Relaxed structures: AgCNS

The amount of Se in AgCNS was varied, by putting it in place of one S atom in cells of 64, 32 and 16 atoms. In each cell the atoms and the lattice relaxed.

AgCNS (Pnnm), relaxed in rev-vdW-DF2 (CP2K):
{"group": "Pnnm", "cell": {"a": 7.049, "b": 11.344, "c": 3.995}, "sites": [["Ag", "4g", 0.1703, 0.1396, 0], ["C", "4g", 0.1467, 0.3707, 0.5], ["N", "4g", 0.2478, 0.4537, 0.5], ["S", "4g", 0.0121, 0.2504, 0.5]]}

Se substituting for S in AgCNS (Pnnm), 6.25% Se, relaxed in HSE06 (our DFT code):
64
Lattice="-7.223 -0.0117 -8.5638 7.223 0.0117 -8.5638 -0.0187 -11.4933 0" pbc="T T T"
S 0.415 -8.592 -14.971
N -1.781 -5.416 -14.979
C -1.241 -4.392 -14.978
S -0.464 -2.926 -14.977
C 1.184 -7.123 -14.922
N 1.723 -6.099 -14.885
N -1.879 -11.154 -12.833
C -2.417 -10.129 -12.833
Ag 1.453 -9.66 -12.831
S -3.192 -8.661 -12.835
S 3.176 -2.827 -12.813
Ag -1.486 -1.839 -12.835
C 2.398 -1.362 -12.812
N 1.856 -0.339 -12.813
Ag -5.142 -3.93 -10.786
S 0.427 -8.576 -10.697
Ag -2.143 -7.57 -10.713
Ag 5.062 -7.584 -10.708
C 1.209 -7.113 -10.694
N 1.756 -6.092 -10.69
N -1.749 -5.395 -10.688
C -1.203 -4.373 -10.698
Ag 2.133 -3.917 -10.69
S -0.421 -2.91 -10.711
N 5.356 -11.154 -8.564
N -1.838 -11.125 -8.564
C -2.391 -10.107 -8.564
C 4.816 -10.129 -8.564
Ag 1.467 -9.658 -8.564
Ag -5.744 -9.602 -8.564
S 4.041 -8.662 -8.564
S -3.177 -8.645 -8.564
Se -4.006 -2.933 -8.564
S 3.178 -2.833 -8.564
Ag -1.441 -1.81 -8.564
Ag 5.743 -1.841 -8.564
C 2.404 -1.366 -8.564
C -4.846 -1.324 -8.564
N -5.376 -0.297 -8.564
N 1.863 -0.342 -8.564
S 0.427 -8.576 -6.431
Ag -2.143 -7.57 -6.414
Ag 5.062 -7.584 -6.42
C 1.209 -7.113 -6.434
N 1.756 -6.092 -6.438
N -1.749 -5.395 -6.439
C -1.203 -4.373 -6.43
Ag 2.133 -3.917 -6.438
S -0.421 -2.91 -6.416
Ag -5.142 -3.93 -6.342
N -1.879 -11.154 -4.295
C -2.417 -10.129 -4.294
Ag 1.453 -9.66 -4.296
S -3.192 -8.661 -4.292
S 3.176 -2.827 -4.315
Ag -1.486 -1.839 -4.292
C 2.398 -1.362 -4.316
N 1.856 -0.339 -4.315
S 0.415 -8.592 -2.157
C 1.184 -7.123 -2.205
N 1.723 -6.099 -2.243
S -0.464 -2.926 -2.151
N -1.781 -5.416 -2.148
C -1.241 -4.392 -2.15

Se substituting for S in AgCNS (Pnnm), 6.25% Se, relaxed in PBEsol (our DFT code):
64
Lattice="-6.9069 -0.0099 -8.2064 6.9069 0.0099 -8.2064 -0.0157 -11.2362 0" pbc="T T T"
N -1.735 -5.259 -14.352
C -1.134 -4.251 -14.351
S -0.303 -2.817 -14.351
S 0.254 -8.445 -14.347
C 1.08 -7.01 -14.298
N 1.683 -6.005 -14.258
N -1.762 -10.866 -12.295
C -2.363 -9.859 -12.295
Ag 1.296 -9.512 -12.294
S -3.192 -8.423 -12.296
S 3.181 -2.8 -12.275
Ag -1.319 -1.721 -12.299
C 2.346 -1.369 -12.276
N 1.739 -0.365 -12.278
Ag -4.828 -3.918 -10.365
Ag -2.145 -7.328 -10.262
Ag 4.744 -7.343 -10.263
C -1.092 -4.235 -10.252
S -0.26 -2.801 -10.266
S 0.27 -8.425 -10.25
C 1.106 -6.994 -10.247
N 1.715 -5.991 -10.243
N -1.696 -5.24 -10.241
Ag 2.137 -3.901 -10.244
N 5.154 -10.871 -8.206
N -1.726 -10.839 -8.206
C 4.555 -9.862 -8.206
C -2.34 -9.839 -8.206
Ag -5.596 -9.469 -8.206
Ag 1.312 -9.512 -8.206
S -3.18 -8.41 -8.206
S 3.727 -8.426 -8.206
Se -3.692 -2.921 -8.206
S 3.179 -2.81 -8.206
Ag -1.261 -1.688 -8.206
Ag 5.589 -1.73 -8.206
C 2.35 -1.376 -8.206
C -4.586 -1.345 -8.206
N 1.746 -0.37 -8.206
N -5.173 -0.332 -8.206
S 0.27 -8.425 -6.163
Ag -2.145 -7.328 -6.151
C 1.106 -6.994 -6.166
N 1.715 -5.991 -6.17
N -1.696 -5.24 -6.171
C -1.092 -4.235 -6.161
Ag 2.137 -3.901 -6.169
Ag 4.744 -7.343 -6.149
S -0.26 -2.801 -6.147
Ag -4.828 -3.918 -6.048
N -1.762 -10.866 -4.118
C -2.363 -9.859 -4.117
Ag 1.296 -9.512 -4.119
S -3.192 -8.423 -4.116
S 3.181 -2.8 -4.138
Ag -1.319 -1.721 -4.113
C 2.346 -1.369 -4.137
N 1.739 -0.365 -4.135
N 1.683 -6.005 -2.155
S 0.254 -8.445 -2.066
C 1.08 -7.01 -2.115
N -1.735 -5.259 -2.061
C -1.134 -4.251 -2.062
S -0.303 -2.817 -2.062

Se substituting for S in AgCNS (Pnnm), 6.25% Se, relaxed in r2SCAN (our DFT code):
64
Lattice="-6.9659 -0.0042 -8.3138 6.9659 0.0042 -8.3138 -0.0065 -11.2607 0" pbc="T T T"
S 0.143 -8.458 -14.533
C 1.053 -7.082 -14.487
N 1.727 -6.129 -14.45
C -1.091 -4.194 -14.537
S -0.184 -2.815 -14.54
N -1.748 -10.777 -12.456
C -2.42 -9.822 -12.458
Ag 1.157 -9.637 -12.455
S -3.332 -8.447 -12.459
Ag -1.17 -1.625 -12.454
S 3.331 -2.806 -12.439
C 2.414 -1.434 -12.445
N 1.738 -0.483 -12.45
Ag -4.72 -4.013 -10.497
S 0.161 -8.445 -10.384
Ag -2.313 -7.25 -10.4
Ag 4.639 -7.262 -10.402
C 1.079 -7.073 -10.384
N 1.756 -6.122 -10.382
N -1.704 -5.152 -10.391
N 5.209 -5.149 -10.404
C -1.042 -4.192 -10.396
Ag 2.307 -4.008 -10.382
S -0.138 -2.81 -10.398
N -1.731 -10.752 -8.314
N 5.22 -10.78 -8.314
C -2.407 -9.801 -8.314
C 4.554 -9.822 -8.314
Ag -5.79 -9.574 -8.314
Ag 1.183 -9.631 -8.314
S -3.322 -8.427 -8.314
S 3.647 -8.443 -8.314
Se -3.612 -2.914 -8.314
S 3.324 -2.817 -8.314
Ag -1.138 -1.601 -8.314
Ag 5.782 -1.636 -8.314
C -4.594 -1.399 -8.314
C 2.413 -1.441 -8.314
N 1.739 -0.487 -8.314
N -5.254 -0.439 -8.314
S 0.161 -8.445 -6.243
Ag -2.313 -7.25 -6.228
Ag 4.639 -7.262 -6.225
C 1.079 -7.073 -6.243
N 1.756 -6.122 -6.245
N -1.704 -5.152 -6.237
N 5.209 -5.149 -6.223
C -1.042 -4.192 -6.232
Ag 2.307 -4.008 -6.246
S -0.138 -2.81 -6.229
Ag -4.72 -4.013 -6.13
N -1.748 -10.777 -4.172
C -2.42 -9.822 -4.17
Ag 1.157 -9.637 -4.173
S -3.332 -8.447 -4.169
S 3.331 -2.806 -4.189
Ag -1.17 -1.625 -4.174
C 2.414 -1.434 -4.182
N 1.738 -0.483 -4.178
N 1.727 -6.129 -2.177
S 0.143 -8.458 -2.095
C 1.053 -7.082 -2.14
C -1.091 -4.194 -2.09
S -0.184 -2.815 -2.088

Se substituting for S in AgCNS (Pnnm), 6.25% Se, relaxed in r2SCAN+D4 (our DFT code):
64
Lattice="-6.9531 -0.0021 -8.0302 6.9531 0.0021 -8.0302 -0.0032 -11.2245 0" pbc="T T T"
S 0.058 -8.421 -14.039
C 1.001 -7.072 -13.991
N 1.703 -6.141 -13.952
N -1.737 -5.104 -14.039
C -1.039 -4.168 -14.039
S -0.095 -2.818 -14.043
N -1.754 -10.71 -12.028
C -2.461 -9.78 -12.032
Ag 1.11 -9.664 -12.026
S -3.413 -8.436 -12.035
S 3.419 -2.778 -12.01
Ag -1.11 -1.556 -12.025
C 2.462 -1.437 -12.021
N 1.751 -0.511 -12.028
Ag -4.665 -4.057 -10.167
Ag -2.355 -7.166 -10.051
S 0.074 -8.403 -10.028
Ag 4.589 -7.182 -10.05
C 1.03 -7.061 -10.029
N 1.739 -6.134 -10.027
N -1.684 -5.105 -10.048
C -0.989 -4.168 -10.047
Ag 2.349 -4.053 -10.031
S -0.049 -2.814 -10.039
N -1.746 -10.687 -8.03
N 5.203 -10.714 -8.03
C -2.451 -9.756 -8.03
C 4.502 -9.78 -8.03
Ag 1.141 -9.658 -8.03
Ag -5.815 -9.605 -8.03
S -3.399 -8.408 -8.03
S 3.557 -8.43 -8.03
Se -3.525 -2.903 -8.03
S 3.406 -2.795 -8.03
Ag 5.816 -1.574 -8.03
Ag -1.102 -1.539 -8.03
C -4.54 -1.414 -8.03
C 2.458 -1.448 -8.03
N -5.228 -0.475 -8.03
N 1.752 -0.517 -8.03
S 0.074 -8.403 -6.032
Ag -2.355 -7.166 -6.009
Ag 4.589 -7.182 -6.01
C 1.03 -7.061 -6.032
N 1.739 -6.134 -6.034
N -1.684 -5.105 -6.012
C -0.989 -4.168 -6.014
Ag 2.349 -4.053 -6.03
S -0.049 -2.814 -6.021
Ag -4.665 -4.057 -5.893
S 3.419 -2.778 -4.051
N -1.754 -10.71 -4.032
C -2.461 -9.78 -4.029
Ag 1.11 -9.664 -4.035
S -3.413 -8.436 -4.025
Ag -1.11 -1.556 -4.035
C 2.462 -1.437 -4.04
N 1.751 -0.511 -4.032
C 1.001 -7.072 -2.069
N 1.703 -6.141 -2.108
S 0.058 -8.421 -2.022
N -1.737 -5.104 -2.022
C -1.039 -4.168 -2.021
S -0.095 -2.818 -2.017

Se substituting for S in AgCNS (Pnnm), 6.25% Se, relaxed in rev-vdW-DF2 (CP2K):
64
Lattice="-7.0715 -0.0046 -8.0234 7.0715 0.0046 -8.0234 -0.0074 -11.3349 0" pbc="T T T"
S 0.057 -8.523 -14.029
C 1.007 -7.161 -13.983
N -1.769 -5.156 -14.037
C -1.059 -4.212 -14.033
S -0.107 -2.848 -14.031
N 1.725 -6.224 -13.942
N -1.795 -10.81 -12.028
C -2.51 -9.871 -12.023
Ag 1.181 -9.756 -12.016
S -3.464 -8.509 -12.019
S 3.463 -2.817 -12.01
Ag -1.189 -1.578 -12.024
C 2.505 -1.459 -12.021
N 1.786 -0.522 -12.03
Ag -4.803 -4.115 -10.148
S 0.084 -8.483 -10.026
Ag 4.71 -7.259 -10.037
Ag -2.347 -7.229 -10.039
C 1.044 -7.126 -10.026
N 1.764 -6.189 -10.024
N -1.682 -5.146 -10.031
C -0.987 -4.193 -10.034
Ag 2.343 -4.081 -10.019
S -0.055 -2.816 -10.031
N -1.785 -10.772 -8.023
N 5.277 -10.818 -8.023
C 4.566 -9.875 -8.023
C -2.503 -9.834 -8.023
Ag -5.881 -9.716 -8.023
Ag 1.188 -9.743 -8.023
S -3.461 -8.474 -8.023
S 3.618 -8.51 -8.023
Se -3.581 -2.958 -8.023
S 3.454 -2.816 -8.023
Ag 5.875 -1.59 -8.023
Ag -1.171 -1.539 -8.023
C 2.502 -1.454 -8.023
C -4.61 -1.443 -8.023
N -5.311 -0.496 -8.023
N 1.785 -0.516 -8.023
S 0.084 -8.483 -6.021
Ag 4.71 -7.259 -6.01
Ag -2.347 -7.229 -6.008
C 1.044 -7.126 -6.021
N 1.764 -6.189 -6.022
N -1.682 -5.146 -6.016
C -0.987 -4.193 -6.013
Ag 2.343 -4.081 -6.027
S -0.055 -2.816 -6.016
Ag -4.803 -4.115 -5.899
N -1.795 -10.81 -4.019
C -2.51 -9.871 -4.024
Ag 1.181 -9.756 -4.03
S -3.464 -8.509 -4.028
S 3.463 -2.817 -4.037
Ag -1.189 -1.578 -4.023
C 2.505 -1.459 -4.025
N 1.786 -0.522 -4.016
C 1.007 -7.161 -2.064
N 1.725 -6.224 -2.104
S 0.057 -8.523 -2.018
N -1.769 -5.156 -2.009
C -1.059 -4.212 -2.013
S -0.107 -2.848 -2.016

Se substituting for S in AgCNS (Pnnm), 12.5% Se, relaxed in HSE06 (our DFT code):
32
Lattice="-7.2441 -0.0235 -4.2954 7.2441 0.0235 -4.2954 -0.0377 -11.5044 0" pbc="T T T"
Ag -2.17 -7.595 -6.46
S 0.411 -8.594 -6.435
C 1.183 -7.127 -6.388
N 1.725 -6.104 -6.353
N -1.777 -5.416 -6.431
C -1.234 -4.392 -6.437
Ag 2.081 -3.925 -6.377
S -0.454 -2.927 -6.446
N 5.342 -11.155 -4.295
N -1.866 -11.147 -4.295
C -2.414 -10.126 -4.295
C 4.807 -10.127 -4.295
Ag 1.435 -9.673 -4.295
Ag -5.764 -9.616 -4.295
S -3.194 -8.661 -4.295
S 4.036 -8.657 -4.295
Se -4.025 -2.941 -4.295
S 3.187 -2.825 -4.295
Ag -1.466 -1.824 -4.295
Ag 5.754 -1.831 -4.295
C 2.412 -1.359 -4.295
C -4.863 -1.331 -4.295
N -5.389 -0.302 -4.295
N 1.872 -0.335 -4.295
S 0.411 -8.594 -2.156
C 1.183 -7.127 -2.203
N 1.725 -6.104 -2.238
N -1.777 -5.416 -2.159
C -1.234 -4.392 -2.154
Ag 2.081 -3.925 -2.213
Ag -2.17 -7.595 -2.131
S -0.454 -2.927 -2.145

Se substituting for S in AgCNS (Pnnm), 12.5% Se, relaxed in PBEsol (our DFT code):
32
Lattice="-6.9284 -0.0204 -4.1162 6.9284 0.0204 -4.1162 -0.0325 -11.2452 0" pbc="T T T"
S 0.25 -8.445 -6.168
Ag -2.173 -7.349 -6.189
N -1.723 -5.258 -6.163
C -1.123 -4.25 -6.168
S -0.292 -2.816 -6.176
C 1.081 -7.012 -6.121
N 1.689 -6.009 -6.083
Ag 2.081 -3.914 -6.081
N -1.755 -10.857 -4.116
N 5.145 -10.867 -4.116
C -2.364 -9.854 -4.116
C 4.548 -9.857 -4.116
Ag -5.613 -9.478 -4.116
Ag 1.284 -9.52 -4.116
S -3.198 -8.42 -4.116
S 3.72 -8.42 -4.116
Se -3.712 -2.926 -4.116
S 3.198 -2.793 -4.116
Ag -1.285 -1.699 -4.116
Ag 5.612 -1.715 -4.116
C 2.36 -1.364 -4.116
C -4.604 -1.349 -4.116
N 1.752 -0.361 -4.116
N -5.189 -0.335 -4.116
Ag 2.081 -3.914 -2.151
S 0.25 -8.445 -2.065
C 1.081 -7.012 -2.112
N 1.689 -6.009 -2.149
N -1.723 -5.258 -2.07
C -1.123 -4.25 -2.065
S -0.292 -2.816 -2.057
Ag -2.173 -7.349 -2.043

Se substituting for S in AgCNS (Pnnm), 12.5% Se, relaxed in r2SCAN (our DFT code):
32
Lattice="-6.9851 -0.0085 -4.1732 6.9851 0.0085 -4.1732 -0.0133 -11.2659 0" pbc="T T T"
S 0.149 -8.46 -6.251
Ag -2.334 -7.263 -6.28
N -1.722 -5.162 -6.261
C -1.066 -4.197 -6.261
S -0.167 -2.812 -6.259
C 1.065 -7.088 -6.206
N 1.741 -6.137 -6.17
Ag 2.249 -4.014 -6.167
N -1.75 -10.76 -4.173
N 5.228 -10.783 -4.173
C -2.421 -9.805 -4.173
C 4.56 -9.826 -4.173
Ag -5.799 -9.577 -4.173
Ag 1.151 -9.645 -4.173
S 3.646 -8.451 -4.173
S -3.33 -8.427 -4.173
Se -3.626 -2.917 -4.173
S 3.346 -2.8 -4.173
Ag -1.159 -1.605 -4.173
Ag 5.819 -1.628 -4.173
C -4.606 -1.401 -4.173
C 2.422 -1.433 -4.173
N 1.74 -0.485 -4.173
N -5.265 -0.44 -4.173
N 1.741 -6.137 -2.176
Ag 2.249 -4.014 -2.179
S 0.149 -8.46 -2.095
Ag -2.334 -7.263 -2.067
C 1.065 -7.088 -2.141
N -1.722 -5.162 -2.086
C -1.066 -4.197 -2.085
S -0.167 -2.812 -2.087

Se substituting for S in AgCNS (Pnnm), 12.5% Se, relaxed in rev-vdW-DF2 (CP2K):
32
Lattice="-7.0997 -0.0069 -4.0233 7.0997 0.0069 -4.0233 -0.0111 -11.3349 0" pbc="T T T"
Ag -2.361 -7.247 -6.06
N -1.718 -5.154 -6.055
S 0.064 -8.515 -6.026
C 1.018 -7.155 -5.975
C -1.022 -4.2 -6.043
S -0.083 -2.827 -6.023
N 1.737 -6.22 -5.932
Ag 2.284 -4.107 -5.906
N -1.815 -10.78 -4.023
N 5.29 -10.81 -4.023
C 4.576 -9.869 -4.023
C -2.525 -9.836 -4.023
Ag 1.176 -9.766 -4.023
Ag -5.886 -9.698 -4.023
S -3.469 -8.467 -4.023
S 3.619 -8.509 -4.023
Se -3.614 -2.957 -4.023
S 3.507 -2.804 -4.023
Ag 5.944 -1.567 -4.023
Ag -1.205 -1.55 -4.023
C 2.54 -1.452 -4.023
C -4.634 -1.437 -4.023
N -5.33 -0.486 -4.023
N 1.814 -0.521 -4.023
C 1.018 -7.155 -2.072
N 1.737 -6.22 -2.115
Ag 2.284 -4.107 -2.141
S 0.064 -8.515 -2.02
Ag -2.361 -7.247 -1.986
N -1.718 -5.154 -1.992
C -1.022 -4.2 -2.004
S -0.083 -2.827 -2.024

Se substituting for S in AgCNS (Pnnm), 25% Se, relaxed in HSE06 (our DFT code):
16
Lattice="0 0 4.3206 7.2874 0.0466 0 0.075 11.5285 0" pbc="T T T"
N 5.441 0.386 0
C 4.901 1.411 0
Ag 1.523 1.912 0
S 4.129 2.881 0
Se 3.313 8.618 0
Ag 5.876 9.729 0
C 2.479 10.228 0
N 1.955 11.259 0
S 0.464 2.912 2.16
Ag 5.156 3.957 2.16
C 1.232 4.382 2.16
N 1.774 5.405 2.16
N 5.563 6.139 2.16
C 6.104 7.164 2.16
Ag 2.104 7.59 2.16
S 6.885 8.629 2.16

Se substituting for S in AgCNS (Pnnm), 25% Se, relaxed in PBEsol (our DFT code):
16
Lattice="0 0 4.1445 6.969 0.0422 0 0.0672 11.2574 0" pbc="T T T"
N 5.23 0.418 0
C 4.627 1.424 0
Ag 1.356 1.792 0
S 3.795 2.86 0
Se 3.315 8.368 0
Ag 5.748 9.588 0
C 2.415 9.94 0
N 1.825 10.951 0
S 0.289 2.793 2.072
Ag 4.821 3.938 2.072
C 1.121 4.226 2.072
N 1.733 5.227 2.072
N 5.297 6.029 2.072
C 5.893 7.04 2.072
Ag 2.096 7.327 2.072
S 6.726 8.475 2.072

Se substituting for S in AgCNS (Pnnm), 25% Se, relaxed in r2SCAN (our DFT code):
16
Lattice="0 0 4.2089 7.0261 0.0186 0 0.0297 11.2652 0" pbc="T T T"
N 5.283 0.516 0
C 4.61 1.47 0
Ag 1.193 1.689 0
S 3.696 2.847 0
Se 3.426 8.372 0
Ag 5.905 9.671 0
C 2.432 9.878 0
N 1.763 10.831 0
S 0.165 2.792 2.104
Ag 4.683 4.019 2.104
C 1.085 4.163 2.104
N 1.767 5.11 2.104
N 5.342 6.111 2.104
C 5.988 7.083 2.104
Ag 2.229 7.243 2.104
S 6.879 8.474 2.104

Se substituting for S in AgCNS (Pnnm), 25% Se, relaxed in r2SCAN+D4 (our DFT code):
16
Lattice="0 0 4.0747 7.0115 0.0151 0 0.0243 11.2091 0" pbc="T T T"
N 5.249 0.543 0
C 4.545 1.474 0
Ag 1.143 1.621 0
S 3.594 2.822 0
Se 3.507 8.339 0
Ag 5.95 9.686 0
C 2.471 9.813 0
N 1.764 10.74 0
S 0.07 2.786 2.037
C 1.027 4.127 2.037
Ag 4.619 4.058 2.037
N 1.743 5.049 2.037
N 5.354 6.106 2.037
Ag 2.271 7.149 2.037
C 6.029 7.057 2.037
S 6.953 8.424 2.037

Se substituting for S in AgCNS (Pnnm), 25% Se, relaxed in rev-vdW-DF2 (CP2K):
16
Lattice="0 0 4.0691 7.1401 0.0195 0 0.0319 11.323 0" pbc="T T T"
N 5.332 0.567 0
C 4.62 1.508 0
Ag 1.223 1.634 0
S 3.666 2.872 0
Se 3.579 8.402 0
Ag 6.016 9.797 0
C 2.537 9.905 0
N 1.823 10.843 0
S 0.075 2.795 2.035
Ag 4.769 4.101 2.035
C 1.026 4.159 2.035
N 1.744 5.096 2.035
N 5.466 6.182 2.035
C 6.149 7.145 2.035
Ag 2.272 7.21 2.035
S 7.079 8.524 2.035
